Orthorhombic Fe2Ni3 from first principles

The starting structure is that of Ni (Fm-3m), with 2/5 of the Ni replaced by Fe in one ordered arrangement.

Method
We optimised the atoms and lattice with plane-wave PBE in VASP, keeping the symmetry. For comparison we relaxed it with the machine-learned potential PET-OMat-S.

Computing times, on virtual CPUs of a shared server
Method | k-points | One run
PBE (VASP) | 16×16×16 | 2.8 min on 12 CPUs
PET-OMat-S | n/a | under 1 s on 1 CPU
One run is the wall time to compute the 5-atom cell from scratch, at fixed geometry with those k-points, plus any analysis of its bands, orbitals and charges, which differs between methods.

The density of states is a broadened average over interpolated bands, and can be 20% or more from the value at the Fermi level itself. Bulk Fe2Ni3 was computed with parallel spins. At its relaxed geometry under PBE, the lower of two antiparallel starts ends about 30 meV per magnetic atom higher, and no other order was tried.

Structure
{"space_group": "Immm (No. 71)", "abc_angstrom": [2.512, 3.533, 12.65], "angles": [90, 90, 90], "sites": [["Fe", "4i", 0, 0, 0.1025], ["Ni", "4i", 0, 0, 0.3005], ["Ni", "2c", 0, 0, 0.5]]}

Properties
Property | Method and value
Formation energy (eV/atom) | PBE gives −0.058, PET-OMat-S gives −0.059
Spin moment per atom (μB) | PBE gives 1.43
Volume per atom (Å³) | PBE gives 11.23, PET-OMat-S gives 11.14
Bulk modulus (GPa) | PET-OMat-S gives 183
Density of states at E_F (states/eV per atom) | PBE gives 0.87

It has no band gap in PBE, and the states at the Fermi level are mainly Ni d and Fe d.

Experiment
The measured saturation moment per atom is 1.5 μB (quoted by Paradezhenko et al., 2021; on samples of about this composition whose sites are disordered; it includes the orbital moment), while PBE gives 1.43 μB.

Stability
At 0 K, PET-OMat-S finds no imaginary vibration in a supercell of 80 atoms.